WIr3O8 (C2/m)

The starting structure is that of IrO2 (P4_2/mnm), with 1/4 of the Ir replaced by W in one ordered arrangement.

We optimised the atoms and lattice with plane-wave PBEsol in Quantum ESPRESSO, keeping the symmetry. For comparison we relaxed it with the machine-learned potential PET-MAD-S 1.6.

Computing times, on virtual CPUs of a shared server
Method | k-points | One run
PBEsol (Quantum ESPRESSO) | 6×6×7 | 3.7 min on 8 CPUs
PET-MAD-S 1.6 | n/a | under 1 s on 1 CPU
One run is the wall time to compute the 12-atom cell from scratch, at fixed geometry with those k-points, plus any analysis of its bands, orbitals and charges, which differs between methods.

The density of states is a broadened average over interpolated bands, and can be 20% or more from the value at the Fermi level itself. The k-mesh alone can make changes of about 3% in the density of states, so its trend here is hardly resolved.

Formation energy (eV/atom): PBEsol gives −1.161
Volume per atom (Å³): PBEsol gives 10.78, PET-MAD-S 1.6 gives 10.93
Bulk modulus (GPa): PET-MAD-S 1.6 gives 234
Density of states within 0.4 eV of E_F (states/eV per atom): PBEsol gives 0.42

It has no band gap in PBEsol, and the states at the Fermi level are mainly Ir d, W d and O p.

At 0 K, PET-MAD-S 1.6 finds no imaginary vibration in a supercell of 24 atoms.

The crystal is monoclinic (C2/m). Its primitive cell in POSCAR format:
WIr3O8
1.0
0.0395 -3.1354 4.5698
0.0395 3.1354 4.5698
-4.5156 0 -0.0006
O W Ir
8 1 3
Direct
0.6536 0.6536 0.3078
0.665 0.1458 0.1944
0.8459 0.8459 0.6989
0.335 0.8542 0.8056
0.1541 0.1541 0.3011
0.1458 0.665 0.1944
0.3464 0.3464 0.6922
0.8542 0.335 0.8056
0 0 0
0.5 0 0.5
0 0.5 0.5
0.5 0.5 0